Relaxed structures: CuCoAs

One point defect at a time was put into CuCoAs: Co-on-Cu antisite; As vacancy. The perfect cell has 24 atoms. Its lattice was held, and the atoms relaxed.

CuCoAs (P4/nmm), spin-polarized, relaxed in PBEsol (our DFT code):
{"group": "P4/nmm", "origin": 2, "cell": {"a": 3.684, "c": 5.639}, "sites": [["As", "2c", 0.25, 0.25, 0.7403], ["Co", "2a", 0.25, 0.75, 0], ["Cu", "2c", 0.25, 0.25, 0.3181]]}

A neutral Co-on-Cu antisite in CuCoAs (P4/nmm), 24-atom cell, spin-polarized, relaxed in PBEsol (our DFT code):
{"group": "I4mm", "cell": {"a": 7.368, "c": 11.278}, "sites": [["As", "2a", 0, 0, 0.3755], ["As", "2a", 0, 0, 0.8639], ["As", "4b", 0, 0.5, 0.3717], ["As", "8c", 0.2415, 0.2415, 0.1289], ["Co", "2a", 0, 0, 0.169], ["Co", "8d", 0, 0.2457, 0.9948], ["Co", "8d", 0, 0.2518, 0.5049], ["Cu", "2a", 0, 0, 0.6571], ["Cu", "4b", 0, 0.5, 0.1603], ["Cu", "8c", 0.2401, 0.2401, 0.3391]]}

A neutral Co-on-Cu antisite in CuCoAs (P4/nmm), 24-atom cell, spin-polarized, relaxed in r2SCAN (VASP) (doubtful):
{"group": "I4mm", "cell": {"a": 7.485, "c": 11.235}, "sites": [["As", "2a", 0, 0, 0.3691], ["As", "2a", 0, 0, 0.8738], ["As", "4b", 0, 0.5, 0.3725], ["As", "8c", 0.2478, 0.2478, 0.6275], ["Co", "2a", 0, 0, 0.1537], ["Co", "8d", 0, 0.2484, 0.4988], ["Co", "8d", 0, 0.2509, 0.0025], ["Cu", "2a", 0, 0, 0.6602], ["Cu", "4b", 0, 0.5, 0.1596], ["Cu", "8c", 0.2485, 0.2485, 0.8409]]}

A neutral As vacancy in CuCoAs (P4/nmm), 24-atom cell, spin-polarized, relaxed in PBEsol (our DFT code):
{"group": "I4mm", "cell": {"a": 7.368, "c": 11.278}, "sites": [["As", "2a", 0, 0, 0.8671], ["As", "4b", 0, 0.5, 0.3757], ["As", "8c", 0.2457, 0.2457, 0.1272], ["Co", "8d", 0, 0.2452, 0.9938], ["Co", "8d", 0, 0.2534, 0.5095], ["Cu", "2a", 0, 0, 0.1738], ["Cu", "2a", 0, 0, 0.6586], ["Cu", "4b", 0, 0.5, 0.1646], ["Cu", "8c", 0.1822, 0.1822, 0.3319]]}

A neutral As vacancy in CuCoAs (P4/nmm), 24-atom cell, spin-polarized, relaxed in r2SCAN (VASP):
{"group": "I4mm", "cell": {"a": 7.485, "c": 11.235}, "sites": [["As", "2a", 0, 0, 0.8706], ["As", "4b", 0, 0.5, 0.3786], ["As", "8c", 0.2466, 0.2466, 0.1253], ["Co", "8d", 0, 0.245, 0.9952], ["Co", "8d", 0, 0.255, 0.5094], ["Cu", "2a", 0, 0, 0.1718], ["Cu", "2a", 0, 0, 0.6583], ["Cu", "4b", 0, 0.5, 0.1658], ["Cu", "8c", 0.177, 0.177, 0.3302]]}
